Relaxed structures: HfZr3Se6Te2

One point defect at a time was put into HfZr3Se6Te2: Se vacancy (site 2 of 6); Se interstitial; Te interstitial. The perfect cell has 36 atoms. Its lattice was held, and the atoms relaxed.

A neutral Se vacancy (site 2 of 6) in HfZr3Se6Te2 (P3m1), 36-atom cell, relaxed in r2SCAN+D3(BJ):
{"group": "P31m", "cell": {"a": 6.627, "c": 25.372}, "sites": [["Hf", "3c", 0, 0.3815, 0.7516], ["Se", "1a", 0, 0, 0.1869], ["Se", "1a", 0, 0, 0.4291], ["Se", "1a", 0, 0, 0.9446], ["Se", "2b", "1/3", "2/3", 0.1869], ["Se", "2b", "1/3", "2/3", 0.4291], ["Se", "2b", "1/3", "2/3", 0.6874], ["Se", "2b", "1/3", "2/3", 0.944], ["Se", "3c", 0, 0.6667, 0.3091], ["Se", "3c", 0, "2/3", 0.0667], ["Te", "3c", 0, 0.6677, 0.5624], ["Te", "3c", 0, 0.6903, 0.8207], ["Zr", "3c", 0, 0.3333, 0.248], ["Zr", "3c", 0, 0.3336, 0.488], ["Zr", "3c", 0, 0.3338, 0.0059]]}

A neutral Se vacancy (site 2 of 6) in HfZr3Se6Te2 (P3m1), 36-atom cell, relaxed in rVV10:
{"group": "P31m", "cell": {"a": 6.686, "c": 25.412}, "sites": [["Hf", "3c", 0, 0.3807, 0.7512], ["Se", "1a", 0, 0, 0.1857], ["Se", "1a", 0, 0, 0.428], ["Se", "1a", 0, 0, 0.9437], ["Se", "2b", "1/3", "2/3", 0.1857], ["Se", "2b", "1/3", "2/3", 0.428], ["Se", "2b", "1/3", "2/3", 0.6857], ["Se", "2b", "1/3", "2/3", 0.9429], ["Se", "3c", 0, 0.6667, 0.3103], ["Se", "3c", 0, 0.6667, 0.068], ["Te", "3c", 0, 0.6681, 0.5637], ["Te", "3c", 0, 0.6891, 0.8218], ["Zr", "3c", 0, 0.3333, 0.2479], ["Zr", "3c", 0, 0.3337, 0.4879], ["Zr", "3c", 0, 0.3339, 0.0061]]}

A neutral Se interstitial in HfZr3Se6Te2 (P3m1), 36-atom cell, relaxed in r2SCAN+D3(BJ):
37
Lattice="5.7394 -3.3136 0 5.7394 3.3136 0 0 0 25.3722" pbc="T T T"
Se 5.745 -1.147 1.31
Se 3.832 2.167 1.31
Se 7.658 2.167 1.31
Te 1.921 1.004 4.353
Te 5.742 1.004 4.353
Te 9.571 1.006 4.353
Hf 3.832 -0.103 6.183
Hf 7.659 -0.103 6.183
Hf 5.744 3.211 6.183
Se 5.756 -1.212 7.659
Se 3.832 2.111 7.673
Se 7.647 2.102 7.659
Se 3.832 -0.228 10.34
Te 9.571 0.617 11.198
Te 7.263 -1.852 11.291
Te 6.14 1.462 11.291
Zr 3.832 0.11 12.881
Zr 5.775 -3.238 13.343
Zr 7.628 0.076 13.343
Se 2.057 -0.936 14.661
Se 5.606 -0.936 14.661
Se 3.832 2.187 14.661
Se 3.832 -2.191 17.596
Se 7.656 -2.188 17.597
Se 5.746 1.126 17.597
Zr 5.745 -3.294 19.143
Zr 3.832 0.019 19.141
Zr 7.658 0.019 19.143
Se 1.919 -1.087 20.683
Se 5.744 -1.087 20.683
Se 9.571 -1.088 20.683
Se 1.919 1.065 23.593
Se 5.745 1.065 23.593
Se 9.571 1.065 23.593
Zr 3.832 -0.04 25.134
Zr 7.658 -0.04 25.134
Zr 5.745 3.274 25.134

A neutral Se interstitial in HfZr3Se6Te2 (P3m1), 36-atom cell, relaxed in rVV10:
37
Lattice="5.7906 -3.3432 0 5.7906 3.3432 0 0 0 25.4117" pbc="T T T"
Se 5.796 -1.16 1.34
Se 3.866 2.184 1.34
Se 7.726 2.184 1.34
Te 1.937 1.027 4.33
Te 5.795 1.027 4.33
Te 9.657 1.029 4.329
Hf 3.866 -0.089 6.194
Hf 7.727 -0.089 6.199
Hf 5.796 3.255 6.199
Se 5.806 -1.207 7.709
Se 3.866 2.149 7.717
Se 7.716 2.136 7.709
Se 3.866 -0.131 10.347
Te 9.657 0.605 11.192
Te 7.292 -1.879 11.252
Te 6.23 1.464 11.252
Zr 3.866 0.093 12.933
Zr 5.818 -3.285 13.357
Zr 7.704 0.058 13.357
Se 2.062 -0.973 14.716
Se 5.67 -0.973 14.716
Se 3.866 2.192 14.72
Se 3.866 -2.215 17.595
Se 7.726 -2.213 17.595
Se 5.797 1.13 17.595
Zr 5.796 -3.329 19.173
Zr 3.866 0.014 19.175
Zr 7.726 0.014 19.173
Se 1.936 -1.102 20.744
Se 5.796 -1.102 20.744
Se 9.657 -1.102 20.744
Se 1.936 1.072 23.6
Se 5.796 1.072 23.6
Se 9.657 1.072 23.6
Zr 3.866 -0.043 25.171
Zr 7.726 -0.043 25.17
Zr 5.796 3.3 25.17

A neutral Te interstitial in HfZr3Se6Te2 (P3m1), 36-atom cell, relaxed in r2SCAN+D3(BJ):
{"group": "P31m", "cell": {"a": 6.627, "c": 25.372}, "sites": [["Hf", "1a", 0, 0, 0.7611], ["Hf", "2b", "1/3", "2/3", 0.7606], ["Se", "3c", 0, 0.3333, 0.0714], ["Se", "3c", 0, 0.3337, 0.3054], ["Se", "3c", 0, 0.6648, 0.7021], ["Se", "3c", 0, 0.6667, 0.9499], ["Se", "3c", 0, 0.6668, 0.184], ["Se", "3c", 0, 0.6884, 0.4185], ["Te", "1a", 0, 0, 0.5979], ["Te", "3c", 0, 0.3333, 0.8324], ["Te", "3c", 0, 0.4157, 0.553], ["Zr", "1a", 0, 0, 0.0108], ["Zr", "1a", 0, 0, 0.2446], ["Zr", "1a", 0, 0, 0.4873], ["Zr", "2b", "1/3", "2/3", 0.0108], ["Zr", "2b", "1/3", "2/3", 0.2446], ["Zr", "2b", "1/3", "2/3", 0.4709]]}

A neutral Te interstitial in HfZr3Se6Te2 (P3m1), 36-atom cell, relaxed in rVV10:
{"group": "P31m", "cell": {"a": 6.686, "c": 25.412}, "sites": [["Hf", "1a", 0, 0, 0.7613], ["Hf", "2b", "1/3", "2/3", 0.7605], ["Se", "3c", 0, 0.3333, 0.0726], ["Se", "3c", 0, 0.3336, 0.3064], ["Se", "3c", 0, 0.6641, 0.7009], ["Se", "3c", 0, 0.6667, 0.1828], ["Se", "3c", 0, 0.6667, 0.9489], ["Se", "3c", 0, 0.6878, 0.4172], ["Te", "1a", 0, 0, 0.599], ["Te", "3c", 0, 0.3334, 0.8338], ["Te", "3c", 0, 0.4194, 0.5542], ["Zr", "1a", 0, 0, 0.011], ["Zr", "1a", 0, 0, 0.2444], ["Zr", "1a", 0, 0, 0.4868], ["Zr", "2b", "1/3", "2/3", 0.011], ["Zr", "2b", "1/3", "2/3", 0.2444], ["Zr", "2b", "1/3", "2/3", 0.4705]]}
